Relaxed structures: WIr3

In WIr3, one Ir atom in 18 was replaced by Mg, Ti or Zn. All runs used one cell of 24 atoms, in which the atoms and the lattice relaxed.

Mg substituting for Ir in WIr3 (P63/mmc), 1 in 18, relaxed in r2SCAN:
24
Lattice="5.5234 0 4.4063 -2.7631 4.7671 4.408 -2.7631 -4.7671 4.408" pbc="T T T"
Ir -1.394 -0.832 3.298
Ir 1.385 -0.826 3.291
Ir 0.001 1.568 3.312
Ir -1.394 -3.937 5.503
W -2.794 -1.607 5.519
W 2.792 -1.607 5.5
Mg -0.001 -1.49 5.509
Ir -1.396 0.819 5.508
Ir 1.393 0.819 5.511
Ir 4.155 0.8 5.504
Ir -2.789 3.19 5.521
W -0.001 3.183 5.509
Ir 2.761 -3.186 7.712
Ir -4.147 -0.796 7.726
Ir -1.387 -0.826 7.727
Ir 1.392 -0.832 7.721
W -2.759 1.578 7.671
Ir -0.004 1.568 7.707
W 2.761 1.577 7.712
Ir 1.381 3.971 7.7
W -0.006 -3.189 7.755
Ir 0.024 -1.577 9.906
Ir -1.371 0.83 9.923
Ir 1.366 0.8 9.92

Mg substituting for Ir in WIr3 (P63/mmc), 1 in 18, relaxed in PBEsol:
24
Lattice="5.5025 0 4.3927 -2.7524 4.7512 4.3941 -2.7524 -4.7512 4.3941" pbc="T T T"
Ir -1.388 -0.824 3.285
Ir 1.38 -0.819 3.279
Ir 0.002 1.563 3.302
Ir -1.39 -3.931 5.486
W -2.782 -1.599 5.502
W 2.78 -1.599 5.482
Mg -0.001 -1.494 5.492
Ir -1.389 0.814 5.491
Ir 1.387 0.814 5.493
Ir 4.14 0.797 5.486
Ir -2.775 3.178 5.504
W -0.001 3.173 5.492
W -2.748 1.573 7.649
W -0.006 -3.178 7.729
Ir 2.75 -3.174 7.688
Ir -4.132 -0.793 7.7
Ir -1.382 -0.819 7.705
Ir 1.386 -0.824 7.699
Ir -0.004 1.563 7.682
W 2.75 1.573 7.688
Ir 1.378 3.959 7.678
Ir 0.021 -1.573 9.874
Ir -1.365 0.82 9.892
Ir 1.36 0.797 9.89

Mg substituting for Ir in WIr3 (P63/mmc), 1 in 18, relaxed in r2SCAN+D3(BJ)-ATM:
24
Lattice="5.5149 0 4.4001 -2.7588 4.76 4.4018 -2.7588 -4.76 4.4018" pbc="T T T"
Ir -1.391 -0.83 3.294
Ir 1.383 -0.824 3.287
Ir 0.001 1.566 3.307
Ir -1.392 -3.931 5.495
W -2.789 -1.604 5.511
W 2.787 -1.604 5.492
Mg -0.001 -1.489 5.502
Ir -1.393 0.817 5.5
Ir 1.39 0.817 5.503
Ir 4.149 0.799 5.496
Ir -2.785 3.186 5.513
W -0.001 3.178 5.502
W -0.007 -3.184 7.744
Ir 2.756 -3.181 7.702
Ir -4.14 -0.794 7.716
Ir -1.385 -0.824 7.716
Ir 1.389 -0.83 7.709
W -2.754 1.576 7.661
Ir -0.004 1.566 7.696
W 2.756 1.575 7.702
Ir 1.379 3.966 7.689
Ir 0.024 -1.574 9.892
Ir -1.369 0.829 9.909
Ir 1.363 0.799 9.907

Mg substituting for Ir in WIr3 (P63/mmc), 1 in 18, relaxed in HSE06:
24
Lattice="5.5002 0 4.3849 -2.7518 4.7476 4.387 -2.7518 -4.7476 4.387" pbc="T T T"
Ir -1.39 -0.832 3.281
Ir 1.38 -0.825 3.275
Ir 0.003 1.561 3.293
Ir -1.394 -3.922 5.477
W -2.782 -1.602 5.492
W 2.779 -1.602 5.474
Mg -0.001 -1.476 5.483
Ir -1.393 0.817 5.482
Ir 1.39 0.817 5.484
Ir 4.141 0.799 5.479
Ir -2.783 3.177 5.497
W -0.001 3.173 5.483
W -2.746 1.573 7.636
W -0.008 -3.174 7.717
Ir 2.749 -3.174 7.675
Ir -4.13 -0.792 7.691
Ir -1.382 -0.825 7.691
Ir 1.387 -0.832 7.685
Ir -0.006 1.561 7.673
W 2.749 1.57 7.675
Ir 1.376 3.955 7.661
Ir 0.028 -1.57 9.856
Ir -1.36 0.825 9.875
Ir 1.356 0.799 9.872

Ti substituting for Ir in WIr3 (P63/mmc), 1 in 18, relaxed in r2SCAN:
24
Lattice="5.506 0 4.4104 -2.7526 4.7783 4.4099 -2.7526 -4.7783 4.4099" pbc="T T T"
Ir -1.378 -0.823 3.326
Ir 1.374 -0.818 3.316
Ir 0.005 1.586 3.314
Ir -1.374 -3.944 5.515
W -2.755 -1.607 5.523
Ti 0 -1.551 5.513
W 2.755 -1.607 5.502
Ir -1.377 0.803 5.508
Ir 1.377 0.803 5.518
Ir 4.147 0.796 5.528
Ir -2.775 3.198 5.527
W 0 3.196 5.513
Ir 2.753 -3.185 7.718
Ir -4.137 -0.786 7.734
Ir -1.373 -0.818 7.709
Ir 1.379 -0.823 7.699
W -2.754 1.571 7.664
Ir -0.005 1.586 7.711
W 2.753 1.585 7.718
Ir 1.385 3.993 7.701
W 0.002 -3.207 7.771
Ir 0.023 -1.58 9.908
Ir -1.378 0.835 9.92
Ir 1.36 0.796 9.908

Ti substituting for Ir in WIr3 (P63/mmc), 1 in 18, relaxed in PBEsol:
24
Lattice="5.4862 0 4.3936 -2.7426 4.7614 4.3929 -2.7426 -4.7614 4.3929" pbc="T T T"
Ir -1.372 -0.817 3.311
Ir 1.368 -0.813 3.303
Ir 0.004 1.578 3.302
Ir -1.37 -3.935 5.493
W -2.743 -1.599 5.501
Ti 0 -1.551 5.491
W 2.744 -1.599 5.482
Ir -1.371 0.799 5.487
Ir 1.372 0.799 5.496
Ir 4.131 0.794 5.504
Ir -2.762 3.186 5.505
W 0 3.183 5.491
W -2.743 1.571 7.645
W 0.002 -3.191 7.731
Ir 2.744 -3.175 7.688
Ir -4.122 -0.784 7.702
Ir -1.367 -0.813 7.68
Ir 1.373 -0.817 7.672
Ir -0.004 1.578 7.681
W 2.744 1.582 7.688
Ir 1.38 3.978 7.674
Ir 0.021 -1.575 9.871
Ir -1.372 0.826 9.882
Ir 1.356 0.794 9.873

Ti substituting for Ir in WIr3 (P63/mmc), 1 in 18, relaxed in r2SCAN+D3(BJ)-ATM:
24
Lattice="5.4974 0 4.4042 -2.7482 4.7716 4.4036 -2.7482 -4.7716 4.4036" pbc="T T T"
Ir -1.376 -0.822 3.321
Ir 1.371 -0.817 3.311
Ir 0.005 1.584 3.31
Ir -1.372 -3.939 5.508
W -2.748 -1.604 5.515
Ti 0 -1.551 5.505
W 2.749 -1.604 5.494
Ir -1.374 0.802 5.5
Ir 1.375 0.802 5.51
Ir 4.14 0.795 5.519
Ir -2.77 3.194 5.519
W 0 3.192 5.505
Ir 2.749 -3.181 7.707
Ir -4.13 -0.784 7.723
Ir -1.37 -0.817 7.698
Ir 1.376 -0.822 7.689
W -2.749 1.57 7.654
Ir -0.004 1.584 7.7
W 2.749 1.584 7.707
Ir 1.383 3.987 7.69
W 0.001 -3.202 7.759
Ir 0.023 -1.578 9.895
Ir -1.375 0.833 9.906
Ir 1.358 0.795 9.895

Ti substituting for Ir in WIr3 (P63/mmc), 1 in 18, relaxed in HSE06:
24
Lattice="5.4781 0 4.3939 -2.7388 4.7581 4.3936 -2.7388 -4.7581 4.3936" pbc="T T T"
Ir -1.372 -0.822 3.31
Ir 1.366 -0.816 3.303
Ir 0.008 1.581 3.3
Ir -1.369 -3.927 5.495
W -2.728 -1.598 5.501
W 2.729 -1.598 5.483
Ti 0 -1.544 5.492
Ir -1.369 0.799 5.486
Ir 1.37 0.799 5.499
Ir 4.131 0.794 5.511
Ir -2.762 3.185 5.508
W 0 3.189 5.492
W -2.739 1.558 7.623
Ir 2.739 -3.172 7.689
Ir -4.116 -0.779 7.704
Ir -1.365 -0.816 7.681
Ir 1.372 -0.822 7.674
Ir -0.008 1.581 7.684
W 2.739 1.577 7.689
Ir 1.378 3.979 7.674
W 0 -3.2 7.755
Ir 0.023 -1.573 9.87
Ir -1.369 0.831 9.883
Ir 1.348 0.794 9.867

Zn substituting for Ir in WIr3 (P63/mmc), 1 in 18, relaxed in r2SCAN:
24
Lattice="5.5103 0 4.4019 -2.7547 4.7612 4.4012 -2.7547 -4.7612 4.4012" pbc="T T T"
Ir -1.385 -0.825 3.297
Ir 1.375 -0.822 3.297
Ir 0.001 1.568 3.308
Ir -1.391 -3.94 5.495
W -2.761 -1.597 5.506
W 2.762 -1.597 5.498
Zn 0 -1.525 5.502
Ir -1.383 0.81 5.503
Ir 1.383 0.81 5.5
Ir 4.143 0.803 5.493
Ir -2.773 3.181 5.511
W 0 3.185 5.502
W -0.003 -3.174 7.726
Ir 2.756 -3.184 7.703
Ir -4.131 -0.794 7.709
Ir -1.374 -0.822 7.707
Ir 1.386 -0.825 7.707
W -2.75 1.588 7.678
Ir 0 1.568 7.695
W 2.756 1.579 7.703
Ir 1.377 3.967 7.696
Ir 0.019 -1.58 9.894
Ir -1.363 0.821 9.91
Ir 1.368 0.803 9.912

Zn substituting for Ir in WIr3 (P63/mmc), 1 in 18, relaxed in PBEsol:
24
Lattice="5.4893 0 4.3876 -2.744 4.7456 4.3868 -2.744 -4.7456 4.3868" pbc="T T T"
Ir -1.379 -0.818 3.284
Ir 1.369 -0.815 3.285
Ir 0.001 1.565 3.297
Ir -1.386 -3.933 5.477
W -2.749 -1.589 5.488
W 2.75 -1.589 5.48
Zn 0.001 -1.528 5.484
Ir -1.375 0.806 5.485
Ir 1.376 0.806 5.482
Ir 4.127 0.799 5.475
Ir -2.76 3.17 5.493
W 0.001 3.175 5.484
W -0.003 -3.163 7.699
Ir 2.745 -3.172 7.678
Ir -4.117 -0.791 7.682
Ir -1.368 -0.815 7.683
Ir 1.38 -0.818 7.684
W -2.74 1.583 7.655
Ir 0 1.565 7.67
W 2.745 1.575 7.678
Ir 1.374 3.954 7.673
Ir 0.018 -1.576 9.861
Ir -1.357 0.813 9.878
Ir 1.363 0.799 9.88

Zn substituting for Ir in WIr3 (P63/mmc), 1 in 18, relaxed in r2SCAN+D3(BJ)-ATM:
24
Lattice="5.5021 0 4.3957 -2.7506 4.7544 4.3952 -2.7506 -4.7544 4.3952" pbc="T T T"
Ir -1.383 -0.824 3.292
Ir 1.372 -0.82 3.292
Ir 0.001 1.566 3.304
Ir -1.389 -3.934 5.487
W -2.757 -1.594 5.499
W 2.757 -1.594 5.49
Zn 0 -1.524 5.494
Ir -1.38 0.808 5.496
Ir 1.381 0.808 5.493
Ir 4.137 0.801 5.486
Ir -2.769 3.177 5.504
W 0 3.181 5.494
W -0.004 -3.169 7.715
Ir 2.751 -3.18 7.692
Ir -4.125 -0.793 7.698
Ir -1.372 -0.82 7.696
Ir 1.383 -0.824 7.696
W -2.746 1.585 7.668
Ir 0 1.566 7.684
W 2.751 1.577 7.692
Ir 1.375 3.961 7.686
Ir 0.019 -1.578 9.88
Ir -1.361 0.821 9.897
Ir 1.365 0.801 9.898

Zn substituting for Ir in WIr3 (P63/mmc), 1 in 18, relaxed in HSE06:
24
Lattice="5.489 0 4.3821 -2.7443 4.7421 4.3818 -2.7443 -4.7421 4.3818" pbc="T T T"
Ir -1.383 -0.826 3.279
Ir 1.371 -0.822 3.279
Ir 0.002 1.561 3.291
Ir -1.391 -3.924 5.47
W -2.753 -1.592 5.482
W 2.754 -1.592 5.473
Zn 0 -1.508 5.477
Ir -1.382 0.81 5.479
Ir 1.382 0.81 5.475
Ir 4.131 0.802 5.469
Ir -2.767 3.168 5.489
W 0 3.176 5.477
W -2.739 1.582 7.643
W -0.005 -3.16 7.693
Ir 2.745 -3.173 7.668
Ir -4.117 -0.79 7.677
Ir -1.371 -0.822 7.675
Ir 1.383 -0.826 7.676
Ir -0.002 1.561 7.663
W 2.745 1.571 7.668
Ir 1.373 3.952 7.66
Ir 0.023 -1.574 9.848
Ir -1.353 0.818 9.866
Ir 1.359 0.802 9.868
